Relaxed structures: Pb5SSe3Te

One point defect at a time was put into Pb5SSe3Te: Pb vacancy (next to 1 S and 5 Se); Pb vacancy (next to 5 Se and 1 Te); H interstitial. The perfect cell has 30 atoms. Its lattice was held, and the atoms relaxed.

Pb5SSe3Te (I4mm), relaxed in r2SCAN+rVV10 (our DFT code):
{"group": "I4mm", "cell": {"a": 4.371, "c": 31.037}, "sites": [["Pb", "2a", 0, 0, 0.002], ["Pb", "2a", 0, 0, 0.2084], ["Pb", "2a", 0, 0, 0.3999], ["Pb", "2a", 0, 0, 0.596], ["Pb", "2a", 0, 0, 0.804], ["S", "2a", 0, 0, 0.3007], ["Se", "2a", 0, 0, 0.0971], ["Se", "2a", 0, 0, 0.4962], ["Se", "2a", 0, 0, 0.8984], ["Te", "2a", 0, 0, 0.6972]]}

Pb5SSe3Te (I4mm), relaxed in LDA (CP2K):
{"group": "I4mm", "cell": {"a": 4.271, "c": 30.445}, "sites": [["Pb", "2a", 0, 0, 0.0023], ["Pb", "2a", 0, 0, 0.2097], ["Pb", "2a", 0, 0, 0.4003], ["Pb", "2a", 0, 0, 0.5957], ["Pb", "2a", 0, 0, 0.8044], ["S", "2a", 0, 0, 0.301], ["Se", "2a", 0, 0, 0.0966], ["Se", "2a", 0, 0, 0.4958], ["Se", "2a", 0, 0, 0.898], ["Te", "2a", 0, 0, 0.6962]]}

A neutral Pb vacancy (next to 1 S and 5 Se) in Pb5SSe3Te (I4mm), 30-atom cell, relaxed in r2SCAN (our DFT code):
29
Lattice="4.394 4.394 0 8.788 -4.394 0 -2.197 -2.197 -15.7318" pbc="T T T"
Pb 0 0 -12.887
Pb 4.41 -4.41 -12.807
Se 2.208 -2.208 -12.801
Se 6.58 -2.186 -12.801
Pb 4.378 0.016 -12.807
Se 2.197 2.197 -12.819
Te 0 0 -9.484
Te 4.4 -0.006 -9.531
Te 8.782 0.006 -9.531
Pb 2.197 2.197 -9.06
Pb 2.197 -2.197 -8.967
Pb 6.591 -2.197 -8.967
S 2.197 2.197 -6.367
S 2.187 -2.187 -6.228
S 6.601 -2.207 -6.228
Pb 8.863 -0.076 -6.006
Pb 0 0 -5.968
Pb 4.318 0.076 -6.006
Se 4.494 -0.1 -3.193
Se 0 0 -3.183
Se 8.688 0.1 -3.193
Pb 6.648 -2.254 -3.119
Pb 6.534 2.254 -3.119
Se 6.592 -2.198 -0.128
Pb 0 0 -0.146
Se 2.197 2.197 -0.06
Se 6.59 2.198 -0.128
Pb 8.842 -0.054 -0.038
Pb 4.34 0.054 -0.038

A neutral Pb vacancy (next to 1 S and 5 Se) in Pb5SSe3Te (I4mm), 30-atom cell, relaxed in PBEsol (our DFT code):
29
Lattice="4.3414 4.3414 0 8.6827 -4.3414 0 -2.1707 -2.1707 -15.4038" pbc="T T T"
Pb 0 0 -12.584
Pb 4.352 -4.352 -12.519
Pb 4.331 0.01 -12.519
Se 2.179 -2.179 -12.417
Se 6.503 -2.162 -12.417
Se 2.171 2.171 -12.44
Te 0 0 -9.283
Te 4.355 -0.014 -9.309
Te 8.669 0.014 -9.309
Pb 2.171 2.171 -9.009
Pb 2.163 -2.163 -8.871
Pb 6.519 -2.178 -8.871
S 2.171 2.171 -6.274
S 2.16 -2.16 -6.103
S 6.523 -2.182 -6.103
Pb 8.775 -0.092 -5.93
Pb 0 0 -5.904
Pb 4.249 0.092 -5.93
Pb 6.562 -2.221 -3.099
Se 4.436 -0.095 -3.089
Se 0 0 -3.09
Se 8.588 0.095 -3.089
Pb 6.462 2.221 -3.099
Se 6.507 -2.166 -0.1
Pb 0 0 -0.147
Se 2.171 2.171 -0.062
Se 6.517 2.166 -0.1
Pb 4.298 0.043 -0.039
Pb 8.726 -0.043 -0.039

A neutral Pb vacancy (next to 1 S and 5 Se) in Pb5SSe3Te (I4mm), 30-atom cell, relaxed in LDA (CP2K):
29
Lattice="4.2713 4.2713 0 8.5425 -4.2713 0 -2.1356 -2.1356 -15.2226" pbc="T T T"
Pb 0 0 -12.478
Pb 4.287 -4.287 -12.372
Pb 4.256 0.016 -12.372
Se 2.146 -2.146 -12.312
Se 6.397 -2.126 -12.312
Se 2.136 2.136 -12.338
Te 0 0 -9.211
Te 4.283 -0.012 -9.226
Te 8.531 0.012 -9.226
Pb 2.136 2.136 -8.813
Pb 2.129 -2.129 -8.726
Pb 6.414 -2.143 -8.726
S 2.136 2.136 -6.168
S 2.136 -2.136 -6.029
S 6.407 -2.135 -6.029
Pb 8.603 -0.061 -5.848
Pb 0 0 -5.815
Pb 4.21 0.061 -5.848
Se 4.36 -0.089 -3.07
Se 0 0 -3.073
Se 8.454 0.089 -3.07
Pb 6.448 -2.177 -3.036
Pb 6.366 2.177 -3.036
Se 6.402 -2.131 -0.109
Pb 0 0 -0.12
Se 2.136 2.136 -0.095
Se 6.412 2.131 -0.109
Pb 4.231 0.04 -0.019
Pb 8.582 -0.04 -0.019

A neutral Pb vacancy (next to 5 Se and 1 Te) in Pb5SSe3Te (I4mm), 30-atom cell, relaxed in r2SCAN (our DFT code):
29
Lattice="4.394 4.394 0 8.788 -4.394 0 -2.197 -2.197 -15.7318" pbc="T T T"
Pb 6.559 -2.165 -15.56
Pb 2.229 2.165 -15.56
Pb 2.197 -2.197 -15.505
Pb 4.331 -4.331 -12.73
Se 6.723 -2.329 -12.71
Se 2.197 -2.197 -12.723
Se 10.853 -2.065 -12.71
Pb 0.063 -0.063 -12.73
Te 4.394 0 -9.672
Te 8.781 -4.387 -9.541
Te 8.795 -0.007 -9.541
Pb 2.197 -2.197 -9.204
Pb 6.567 -2.173 -9.109
Pb 2.221 2.173 -9.109
S 2.197 -2.197 -6.424
S 6.586 -2.192 -6.316
S 2.202 2.192 -6.316
Pb 4.394 0 -6.217
Pb 0.022 -0.022 -6.118
Pb 8.766 0.022 -6.118
Se 4.394 0 -3.279
Se 8.777 -4.383 -3.237
Se 8.799 -0.011 -3.237
Pb 6.566 -2.172 -3.077
Pb 2.222 2.172 -3.077
Pb 6.591 2.197 -3.022
Se 6.591 2.197 -0.165
Se 6.594 -2.2 -0.124
Se 10.982 -2.194 -0.124

A neutral Pb vacancy (next to 5 Se and 1 Te) in Pb5SSe3Te (I4mm), 30-atom cell, relaxed in PBEsol (our DFT code):
29
Lattice="4.3414 4.3414 0 8.6827 -4.3414 0 -2.1707 -2.1707 -15.4038" pbc="T T T"
Pb 6.47 -2.128 -15.252
Pb 2.213 2.128 -15.252
Pb 2.171 -2.171 -15.218
Pb 4.277 -4.277 -12.464
Pb 0.065 -0.065 -12.464
Se 2.171 -2.171 -12.363
Se 6.652 -2.31 -12.329
Se 10.714 -2.031 -12.329
Te 4.341 0 -9.574
Te 8.669 -4.327 -9.299
Te 8.697 -0.014 -9.299
Pb 2.171 -2.171 -9.123
Pb 6.478 -2.137 -9.011
Pb 2.205 2.137 -9.011
S 2.171 -2.171 -6.275
S 6.506 -2.164 -6.157
S 2.177 2.164 -6.157
Pb 4.341 0 -6.146
Pb 0.033 -0.033 -6.004
Pb 8.65 0.033 -6.004
Se 4.341 0 -3.189
Se 8.668 -4.326 -3.092
Pb 6.492 -2.151 -3.069
Se 8.698 -0.015 -3.092
Pb 2.191 2.151 -3.069
Pb 6.512 2.171 -3.013
Se 6.512 2.171 -0.159
Se 6.52 -2.178 -0.095
Se 10.846 -2.163 -0.095

A neutral Pb vacancy (next to 5 Se and 1 Te) in Pb5SSe3Te (I4mm), 30-atom cell, relaxed in LDA (CP2K):
29
Lattice="4.2713 4.2713 0 8.5425 -4.2713 0 -2.1356 -2.1356 -15.2226" pbc="T T T"
Pb 6.376 -2.104 -15.063
Pb 2.167 2.104 -15.063
Pb 2.136 -2.136 -15.019
Pb 4.222 -4.222 -12.305
Se 2.136 -2.136 -12.27
Pb 0.05 -0.05 -12.305
Se 6.523 -2.251 -12.234
Se 10.562 -2.02 -12.234
Te 4.271 0 -9.554
Te 8.527 -4.256 -9.217
Te 8.558 -0.016 -9.217
Pb 2.136 -2.136 -8.896
Pb 6.36 -2.089 -8.849
Pb 2.183 2.089 -8.849
S 2.136 -2.136 -6.169
S 6.399 -2.127 -6.093
Pb 4.271 0 -6.055
S 2.144 2.127 -6.093
Pb 0.018 -0.018 -5.923
Pb 8.525 0.018 -5.923
Se 4.271 0 -3.191
Se 8.529 -4.258 -3.089
Se 8.556 -0.014 -3.089
Pb 6.388 -2.117 -3.002
Pb 2.154 2.117 -3.002
Pb 6.407 2.136 -2.948
Se 6.407 2.136 -0.156
Se 6.414 -2.143 -0.113
Se 10.671 -2.128 -0.113

A neutral H interstitial in Pb5SSe3Te (I4mm), 30-atom cell, relaxed in r2SCAN (our DFT code):
31
Lattice="4.394 4.394 0 8.788 -4.394 0 -2.197 -2.197 -15.7318" pbc="T T T"
Pb 2.219 -2.188 -15.723
Pb 6.591 -2.197 -15.71
Pb 10.963 -2.206 -15.723
Pb 8.78 -4.396 -12.853
Pb 4.402 0.002 -12.853
Pb 4.394 -4.394 -12.774
Se 2.219 -2.178 -12.808
Se 6.591 -2.197 -12.772
Se 10.963 -2.216 -12.808
H 4.394 2.197 -10.103
Te -0.171 -0.221 -9.657
Te 4.565 0.221 -9.657
Te 8.788 0 -9.551
Pb 6.591 -2.197 -9.121
Pb 10.761 -2.298 -9.002
Pb 2.421 -2.096 -9.002
S 6.591 -2.197 -6.27
Pb 8.663 -4.441 -6.161
S 2.154 -2.291 -6.245
S 11.028 -2.103 -6.245
Pb 4.519 0.047 -6.161
Pb 8.788 0 -6.13
Se 8.779 -4.397 -3.269
Se 4.403 0.003 -3.269
Se 8.788 0 -3.223
Pb 2.175 2.177 -3.171
Pb 6.613 2.217 -3.171
Pb 6.591 -2.197 -3.149
Se 10.978 -2.199 -0.18
Se 6.598 2.199 -0.18
Se 6.591 -2.197 -0.149

A neutral H interstitial in Pb5SSe3Te (I4mm), 30-atom cell, relaxed in PBEsol (our DFT code):
31
Lattice="4.3414 4.3414 0 8.6827 -4.3414 0 -2.1707 -2.1707 -15.4038" pbc="T T T"
Pb 2.187 -2.169 -15.391
Pb 6.512 -2.171 -15.399
Pb 10.837 -2.173 -15.391
Pb 0.001 0.001 -12.582
Pb 4.34 -0.001 -12.582
Pb 4.341 -4.341 -12.53
Se 2.184 -2.154 -12.425
Se 6.512 -2.171 -12.398
Se 2.157 2.154 -12.425
H 4.341 2.171 -9.75
Te -0.157 -0.197 -9.405
Te 4.498 0.197 -9.405
Te 8.683 0 -9.343
Pb 6.512 -2.171 -9.084
Pb 10.612 -2.291 -8.925
Pb 2.412 -2.051 -8.925
S 6.512 -2.171 -6.181
Pb 8.612 -4.366 -6.054
S 2.19 -2.167 -6.145
S 10.834 -2.174 -6.145
Pb 4.412 0.024 -6.054
Pb 8.683 0 -6.052
Pb 6.512 -2.171 -3.163
Pb 10.838 -2.183 -3.151
Pb 6.527 2.183 -3.151
Se 8.675 -4.348 -3.146
Se 4.35 0.006 -3.146
Se 8.683 0 -3.119
Se 10.847 -2.175 -0.161
Se 6.518 2.175 -0.161
Se 6.512 -2.171 -0.144

A neutral H interstitial in Pb5SSe3Te (I4mm), 30-atom cell, relaxed in r2SCAN+rVV10 (our DFT code):
31
Lattice="4.3714 4.3714 0 8.7429 -4.3714 0 -2.1857 -2.1857 -15.5185" pbc="T T T"
Pb 2.205 -2.18 -15.507
Pb 6.557 -2.186 -15.508
Pb 10.909 -2.191 -15.507
Pb 8.743 -4.37 -12.67
Pb 4.371 -0.001 -12.67
Pb 4.371 -4.371 -12.61
Se 2.208 -2.163 -12.553
Se 2.163 2.163 -12.553
Se 6.557 -2.186 -12.525
H 4.371 2.186 -9.844
Te -0.168 -0.209 -9.485
Te 4.539 0.209 -9.485
Te 8.743 0 -9.409
Pb 6.557 -2.186 -9.11
Pb 10.684 -2.304 -8.967
Pb 2.43 -2.067 -8.967
S 2.174 -2.224 -6.19
S 6.557 -2.186 -6.22
S 10.94 -2.147 -6.19
Pb 8.649 -4.412 -6.097
Pb 4.466 0.041 -6.097
Pb 8.743 0 -6.082
Se 8.733 -4.378 -3.19
Pb 6.557 -2.186 -3.16
Se 4.381 0.006 -3.19
Se 8.743 0 -3.155
Pb 2.168 2.168 -3.159
Pb 6.575 2.203 -3.159
Se 10.921 -2.19 -0.165
Se 6.564 2.19 -0.165
Se 6.557 -2.186 -0.145

A neutral H interstitial in Pb5SSe3Te (I4mm), 30-atom cell, relaxed in LDA (CP2K):
31
Lattice="4.2713 4.2713 0 8.5425 -4.2713 0 -2.1356 -2.1356 -15.2226" pbc="T T T"
Pb 2.149 -2.135 -15.206
Pb 6.407 -2.136 -15.211
Pb 10.664 -2.136 -15.206
Pb 4.271 -4.271 -12.389
Pb 8.547 -4.259 -12.441
Pb 4.267 -0.013 -12.441
Se 2.145 -2.124 -12.322
Se 6.407 -2.136 -12.294
Se 2.126 2.124 -12.322
H 4.271 2.136 -9.674
Te -0.135 -0.186 -9.33
Te 8.543 0 -9.262
Te 4.406 0.186 -9.33
Pb 6.407 -2.136 -8.921
Pb 10.444 -2.237 -8.749
Pb 2.37 -2.035 -8.749
S 2.154 -2.135 -6.052
S 6.407 -2.136 -6.121
S 10.66 -2.136 -6.052
Pb 8.48 -4.298 -5.969
Pb 4.333 0.027 -5.969
Pb 8.543 0 -5.961
Se 8.535 -4.276 -3.13
Pb 6.407 -2.136 -3.1
Pb 10.662 -2.147 -3.082
Se 4.278 0.005 -3.13
Se 8.543 0 -3.1
Pb 6.423 2.147 -3.082
Se 6.407 -2.136 -0.158
Se 10.673 -2.138 -0.167
Se 6.412 2.138 -0.167
